Relaxed structures: PtSTe

One point defect at a time was put into PtSTe: S-on-Te antisite; S-on-Pt antisite (next to 6 S); Pt vacancy (next to 6 Te). The perfect cell has 24 atoms. Its lattice was held, and the atoms relaxed.

A neutral S-on-Te antisite in PtSTe (P-3m1), 24-atom cell, relaxed in r2SCAN+D3(BJ):
{"group": "P3m1", "cell": {"a": 7.633, "c": 9.927}, "sites": [["Pt", "1b", "1/3", "2/3", 0.0016], ["Pt", "1b", "1/3", "2/3", 0.4981], ["Pt", "3d", 0.3243, 0.1622, 0.4953], ["Pt", "3d", 0.3331, 0.1666, 0.0013], ["S", "1a", 0, 0, 0.3795], ["S", "1a", 0, 0, 0.8912], ["S", "1c", "2/3", "1/3", 0.1118], ["S", "3d", 0.0014, 0.5007, 0.8902], ["S", "3d", 0.1668, 0.3336, 0.1134], ["Te", "1c", "2/3", "1/3", 0.6296], ["Te", "3d", 0.0017, 0.5008, 0.3485], ["Te", "3d", 0.1672, 0.3344, 0.6471]]}

A neutral S-on-Te antisite in PtSTe (P-3m1), 24-atom cell, relaxed in PBE+D3(BJ):
{"group": "P3m1", "cell": {"a": 7.66, "c": 9.514}, "sites": [["Pt", "1b", "1/3", "2/3", 0.0005], ["Pt", "1b", "1/3", "2/3", 0.4992], ["Pt", "3d", 0.3235, 0.1617, 0.4957], ["Pt", "3d", 0.3331, 0.1666, 0.0006], ["S", "1a", 0, 0, 0.3752], ["S", "1a", 0, 0, 0.8868], ["S", "1c", "2/3", "1/3", 0.1149], ["S", "3d", 0.0015, 0.5007, 0.8849], ["S", "3d", 0.1672, 0.3344, 0.117], ["Te", "1c", "2/3", "1/3", 0.6364], ["Te", "3d", 0.0015, 0.5008, 0.3426], ["Te", "3d", 0.1672, 0.3343, 0.6549]]}

A neutral S-on-Pt antisite (next to 6 S) in PtSTe (P-3m1), 24-atom cell, relaxed in r2SCAN+D3(BJ):
24
Lattice="3.8164 -6.6102 0 3.8164 6.6102 0 0 0 9.9273" pbc="T T T"
Pt 5.689 -3.295 0.047
S 0.457 0.005 0.016
Pt 3.857 0.005 0.016
S 1.93 -1.147 1.057
S 5.628 -1.166 1.158
S 3.823 2.188 1.195
S 3.766 -3.982 1.337
Te 3.76 -2.263 3.417
Te 1.901 1.112 3.53
Te 5.666 1.081 3.514
Te 3.757 4.416 3.512
Pt 5.674 -3.287 4.99
Pt 3.782 0.005 4.979
Pt 7.601 0.005 4.979
Pt 5.674 3.297 4.968
Te 3.757 -4.406 6.446
Te 1.901 -1.102 6.429
Te 5.666 -1.072 6.445
Te 3.76 2.272 6.541
S 3.766 3.992 8.621
S 3.823 -2.179 8.763
S 5.628 1.176 8.8
S 1.93 1.156 8.902
Pt 5.689 3.304 9.911

A neutral S-on-Pt antisite (next to 6 S) in PtSTe (P-3m1), 24-atom cell, relaxed in PBE+D3(BJ):
24
Lattice="3.8299 -6.6335 0 3.8299 6.6335 0 0 0 9.514" pbc="T T T"
Pt 5.721 -3.312 0.03
S 0.316 0.005 0.015
Pt 3.849 0.005 0.015
Pt 5.721 3.322 0
S 5.665 -1.172 1.13
S 1.942 -1.147 1.064
S 3.828 2.183 1.202
S 3.797 -4.049 1.278
Te 3.783 -2.26 3.23
Te 1.911 1.119 3.313
Te 5.69 1.087 3.299
Te 3.779 4.433 3.299
Pt 5.701 -3.3 4.783
Pt 3.797 0.005 4.772
Pt 7.634 0.005 4.772
Pt 5.701 3.31 4.76
Te 3.779 -4.423 6.245
Te 1.911 -1.109 6.231
Te 5.69 -1.077 6.245
Te 3.783 2.27 6.314
S 3.828 -2.173 8.342
S 3.797 4.059 8.266
S 5.665 1.182 8.414
S 1.942 1.157 8.48

A neutral Pt vacancy (next to 6 Te) in PtSTe (P-3m1), 24-atom cell, relaxed in r2SCAN+D3(BJ):
{"group": "C2/m", "cell": {"a": 13.22, "b": 7.633, "c": 9.927, "beta": 90.0}, "sites": [["Pt", "2b", 0, 0.5, 0], ["Pt", "2c", 0, 0, 0.5], ["Pt", "2d", 0, 0.5, 0.5], ["Pt", "4e", 0.25, 0.25, 0], ["Pt", "4f", 0.25, 0.25, 0.5], ["S", "4i", 0.1333, 0.5, 0.6667], ["S", "4i", 0.176, 0, 0.5989], ["S", "8j", 0.0889, 0.254, 0.3985], ["Te", "4i", 0.1379, 0, 0.1143], ["Te", "4i", 0.1675, 0.5, 0.151], ["Te", "8j", 0.0877, 0.2595, 0.847]]}

A neutral Pt vacancy (next to 6 Te) in PtSTe (P-3m1), 24-atom cell, relaxed in PBE+D3(BJ):
{"group": "C2/m", "cell": {"a": 13.267, "b": 7.66, "c": 9.514, "beta": 90.0}, "sites": [["Pt", "2a", 0, 0, 0], ["Pt", "2b", 0, 0.5, 0], ["Pt", "2d", 0, 0.5, 0.5], ["Pt", "4e", 0.25, 0.25, 0], ["Pt", "4f", 0.25, 0.25, 0.5], ["S", "4i", 0.1414, 0.5, 0.1589], ["S", "4i", 0.1774, 0, 0.1057], ["S", "8j", 0.0883, 0.2515, 0.8932], ["Te", "4i", 0.1399, 0, 0.6267], ["Te", "4i", 0.1685, 0.5, 0.6577], ["Te", "8j", 0.0862, 0.2565, 0.3434]]}
